Relaxed structures: WMo3O12

In WMo3O12, every Mo atom was replaced by Cr, Te or Re. Each began in the structure of WMo3O12, and the atoms and the lattice relaxed within its symmetry.

WTe3O12 (Pm), held on the lattice of WMo3O12, relaxed in rVV10:
{"group": "Pm", "cell": {"a": 3.907, "b": 3.731, "c": 14.154, "beta": 90.08}, "sites": [["O", "1a", 0.0009, 0, 0.5867], ["O", "1a", 0.0029, 0, 0.9485], ["O", "1a", 0.4907, 0, 0.4279], ["O", "1a", 0.5005, 0, 0.0916], ["O", "1a", 0.5088, 0, 0.723], ["O", "1a", 0.9947, 0, 0.2555], ["O", "1b", 0.0009, 0.5, 0.0717], ["O", "1b", 0.0068, 0.5, 0.7627], ["O", "1b", 0.4866, 0.5, 0.5626], ["O", "1b", 0.4919, 0.5, 0.2457], ["O", "1b", 0.5041, 0.5, 0.9191], ["O", "1b", 0.9859, 0.5, 0.4118], ["Te", "1a", 0.0006, 0, 0.1256], ["Te", "1b", 0.0045, 0.5, 0.8899], ["Te", "1b", 0.4825, 0.5, 0.3755], ["W", "1a", 0.5375, 0, 0.6024]]}
